Relaxed structures: GaI2

In GaI2, every I atom was replaced by Cl or Br. Each began in the structure of GaI2, and the atoms and the lattice relaxed within its symmetry.

GaI2 (Cm), relaxed in rev-vdW-DF2 (VASP) (doubtful: two programs disagree under rev-vdW-DF2):
{"group": "Cm", "cell": {"a": 8.506, "b": 9.973, "c": 6.99, "beta": 125.49}, "sites": [["Ga", "2a", 0.0001, 0.5, 0.2935], ["Ga", "2a", 0.4959, 0.5, 0.0159], ["I", "2a", 0.0617, 0, 0.6992], ["I", "2a", 0.1341, 0.5, 0.8311], ["I", "4b", 0.1842, 0.2039, 0.2894]]}

GaI2 (Cm), relaxed in optB88-vdW (SIESTA):
{"group": "Cm", "cell": {"a": 8.804, "b": 9.952, "c": 7.015, "beta": 125.69}, "sites": [["Ga", "2a", 0.4872, 0, 0.262], ["Ga", "2a", 0.496, 0.5, 0.0215], ["I", "2a", 0.0641, 0, 0.7034], ["I", "2a", 0.1397, 0.5, 0.8282], ["I", "4b", 0.1867, 0.2062, 0.3016]]}

GaCl2 (Cm), relaxed in r2SCAN+rVV10 (VASP):
{"group": "Cm", "cell": {"a": 7.768, "b": 9.213, "c": 6.025, "beta": 130.11}, "sites": [["Cl", "2a", 0.2968, 0, 0.336], ["Cl", "2a", 0.4117, 0.5, 0.5653], ["Cl", "4b", 0.2764, 0.3074, 0.9504], ["Ga", "2a", 0.4401, 0, 0.9496], ["Ga", "2a", 0.4405, 0.5, 0.9506]]}

GaCl2 (started in Cm), relaxed in rev-vdW-DF2 (VASP) (doubtful: it relaxed to a cell whose proportions differ from the given one's by over 8%):
{"group": "I-42m", "cell": {"a": 6.534, "c": 7.904}, "sites": [["Cl", "8i", 0.1929, 0.1929, 0.3367], ["Ga", "2a", 0, 0, 0], ["Ga", "2b", 0, 0, 0.5]]}

GaBr2 (Cm), relaxed in optB88-vdW (SIESTA):
{"group": "Cm", "cell": {"a": 8.232, "b": 9.598, "c": 6.393, "beta": 126.78}, "sites": [["Br", "2a", 0.0313, 0, 0.6866], ["Br", "2a", 0.1438, 0.5, 0.8415], ["Br", "4b", 0.1852, 0.1966, 0.3076], ["Ga", "2a", 0.0186, 0.5, 0.2407], ["Ga", "2a", 0.4962, 0.5, 0.0344]]}

GaBr2 (Cm), held on the lattice of GaI2, relaxed in r2SCAN+rVV10 (VASP) (doubtful: two programs disagree under rev-vdW-DF2):
{"group": "Cm", "cell": {"a": 8.33, "b": 10.153, "c": 7.049, "beta": 125.12}, "sites": [["Br", "2a", 0.0134, 0, 0.6835], ["Br", "2a", 0.165, 0.5, 0.8588], ["Br", "4b", 0.1722, 0.1824, 0.2455], ["Ga", "2a", 0.0014, 0, 0.0069], ["Ga", "2a", 0.0361, 0.5, 0.3781]]}

GaBr2 (Cm), held on the lattice of GaI2, relaxed in rev-vdW-DF2 (VASP) (doubtful: two programs disagree under rev-vdW-DF2):
{"group": "Cm", "cell": {"a": 8.5, "b": 9.972, "c": 6.99, "beta": 125.49}, "sites": [["Br", "2a", 0.0053, 0, 0.6744], ["Br", "2a", 0.1689, 0.5, 0.8642], ["Br", "4b", 0.1747, 0.1871, 0.2515], ["Ga", "2a", 0.0003, 0, 0.0091], ["Ga", "2a", 0.0364, 0.5, 0.3676]]}

GaBr2 (Cm), held on the lattice of GaI2, relaxed in optB88-vdW (SIESTA):
{"group": "Cm", "cell": {"a": 8.791, "b": 9.96, "c": 7.01, "beta": 125.65}, "sites": [["Br", "2a", 0.1758, 0.5, 0.8701], ["Br", "2a", 0.4974, 0.5, 0.6653], ["Br", "4b", 0.1766, 0.1892, 0.2558], ["Ga", "2a", 0.0338, 0.5, 0.3617], ["Ga", "2a", 0.4999, 0.5, 0.0098]]}
